Computed properties of CoPdPt2Se6 (R-3)

CoPdPt2Se6 was built from CoPd3Se6 (R-3) by replacing 66.7% of the Pd by Pt in an ordered pattern.

r2SCAN: meta-GGA DFT (our DFT code), gave the structure
PBEsol: plane-wave DFT (our DFT code), relaxed for itself
PET-OMat-S: machine-learned potential, relaxed for itself

Computing times, on virtual CPUs of a shared AMD EPYC server
Method | k-points | One run
r2SCAN (our DFT code) | 6×6×6 | 81 s on 1 CPU
PBEsol (our DFT code) | 6×6×6 | 46 s on 1 CPU
r2SCAN+rVV10 (our DFT code) | 6×6×6 | 50 s on 1 CPU
OFR2 (VASP) | 6×6×6 | not given
PET-OMat-S | n/a | under 1 s on 1 CPU
PBEsol+DMFT (w2dynamics) | 6×6×6 | not given
One run is the wall time to compute the 10-atom cell from scratch, at fixed geometry with those k-points, plus any analysis of its bands, orbitals and charges, which differs between methods. DMFT's k-points and times are for primitive cells, which can have fewer atoms, and one run covers its bands and all the iterations of its loop.

The properties listed below are for a state with no moment on Co. The density of states is a broadened average over interpolated bands, and can be 20% or more from the value at the Fermi level itself.

The crystal is trigonal (R-3). Its primitive cell in extended XYZ format, in Å:
10
Lattice="3.1786 1.8352 5.8177 -3.1786 1.8352 5.8177 0 -3.6703 5.8177" pbc="T T T"
Co 0 0 0
Se -1.147 -1.785 10.337
Se 1.147 1.785 7.116
Se -0.972 1.886 10.337
Se 0.972 -1.886 7.116
Se 2.119 -0.101 10.337
Se -2.119 0.101 7.116
Pd 0 0 8.727
Pt 0 0 11.73
Pt 0 0 5.723

Formation energy (eV/atom): r2SCAN gives −0.340, PBEsol gives −0.314, PET-OMat-S gives −0.308
Volume per atom (Å³): r2SCAN gives 20.36, PBEsol gives 19.45, PET-OMat-S gives 20.88
Bulk modulus (GPa): r2SCAN gives 65, PBEsol gives 68, PET-OMat-S gives 52
Density of states within 0.4 eV of E_F (states/eV per atom): r2SCAN gives 0.37, PBEsol gives 0.45
Shear modulus (GPa): r2SCAN gives 22, PBEsol gives 26, PET-OMat-S gives 19
Debye temperature from elasticity (K): r2SCAN gives 199, PBEsol gives 212, PET-OMat-S gives 184

It has no band gap in r2SCAN. Dynamical mean-field theory (PBEsol+DMFT in w2dynamics; U = 7.3 eV and J = 0.88 eV on Co d; U = 5.1 eV and J = 0.7 eV on Pd d; a static U of 3 eV on Se p) describes the paramagnet at 600 K. Such results depend on U and J, and some true Mott insulators stay metals. The paramagnet is a Fermi liquid. It has a mass enhancement of 1.2 and no large unscreened d moment.

At 0 K, PBEsol finds no imaginary vibration at the zone centre. Its r2SCAN energy of mixing from CoPd3Se6 and CoPt3Se6 in the R-3 structure is −59 meV/atom.